Eu4Se3S (Pm-3m)

Eu4Se3S was built from EuS (Fm-3m) by replacing 75% of the S by Se in an ordered pattern.

Method
PBEsol: plane-wave DFT (VASP), gave the structure
MACE-MPA-0: machine-learned potential, relaxed for itself

Computing times, on virtual CPUs of a shared server
Method | k-points | Work | Runs | Total CPU time
PBEsol (VASP) | 7×7×7 | 5 cells of 8 atoms, relaxed | 25 | 13 h
MACE-MPA-0 | n/a | 5 cells of 8 atoms, relaxed, some with phonons and elastic constants | 50 | 0.4 min
This crystal was computed as one of a series. A total includes any relaxation, mostly from another method's geometry, and further runs for band edges, spin states, other properties or references, whose cells and meshes can differ.

The formation energy's elemental references include the S8 molecule. PBEsol: Without U the 4f levels lie too near the Fermi level. The spins were started parallel, and another order may lie lower.

Structure
The crystal is cubic (Pm-3m). Its primitive cell in POSCAR format:
Eu4Se3S
1.0
0 0 5.9044
5.9044 0 0
0 5.9044 0
Se S Eu
3 1 4
Direct
0.5 0.5 0.5
0.5 0 0
0 0.5 0
0 0 0.5
0 0 0
0 0.5 0.5
0.5 0 0.5
0.5 0.5 0

Stability
At 0 K, MACE-MPA-0 finds no imaginary vibration in a supercell of 64 atoms. Its PBEsol energy of mixing from EuS and EuSe in the Fm-3m structure is +14 meV/atom.

Properties
Property | Method and value
Formation energy (eV/atom) | PBEsol gives −2.121, MACE-MPA-0 gives −2.075
Spin moment per atom (μB) | PBEsol gives 3.47
Volume per atom (Å³) | PBEsol gives 25.73, MACE-MPA-0 gives 27.86
Bulk modulus (GPa) | MACE-MPA-0 gives 46

It has no band gap in PBEsol, and the states at the Fermi level are mainly Eu f.